Relaxed structures: WGeSi

Films of WGeSi with (100) faces were cut to different thicknesses. Each has the bulk's composition, and bare surfaces. The in-plane lattice was held at the bulk's, and all atoms relaxed.

The (100) surface of WGeSi (I4mm), 4.9 Å film, relaxed in PBEsol (Quantum ESPRESSO):
9
Lattice="3.2521 0 0 0 8.0028 0 0 0 16.2564" pbc="T T F"
Ge 1.626 1.33 6.35
Si 1.626 6.719 6.495
W 1.626 3.974 6.919
Si 0 2.436 8.128
Ge 0 5.53 8.128
W 0 8.001 8.128
W 1.626 3.974 9.338
Si 1.626 6.719 9.761
Ge 1.626 1.33 9.906

The (100) surface of WGeSi (I4mm), 6.5 Å film, relaxed in PBEsol (Quantum ESPRESSO):
12
Lattice="3.2521 0 0 0 8.0028 0 0 0 17.8846" pbc="T T F"
Ge 1.626 1.421 6.383
Si 1.626 6.588 6.563
W 1.626 3.999 6.701
Si 0 2.647 8.077
W 0 7.992 8.124
Ge 0 5.363 8.168
Ge 1.626 1.361 9.717
W 1.626 3.99 9.76
Si 1.626 6.649 9.807
W 0 8.001 11.184
Si 0 2.587 11.322
Ge 0 5.423 11.502

The (100) surface of WGeSi (I4mm), 8.1 Å film, relaxed in PBEsol (Quantum ESPRESSO):
15
Lattice="3.2521 0 0 0 8.0028 0 0 0 19.5128" pbc="T T F"
Ge 1.626 1.395 6.416
Si 1.626 6.614 6.558
W 1.626 3.989 6.735
Si 0 2.642 8.082
Ge 0 5.357 8.137
W 0 7.991 8.149
Ge 1.626 1.346 9.756
W 1.626 3.988 9.756
Si 1.626 6.715 9.756
Si 0 2.642 11.431
Ge 0 5.357 11.376
W 0 7.991 11.364
W 1.626 3.989 12.778
Si 1.626 6.614 12.955
Ge 1.626 1.395 13.097
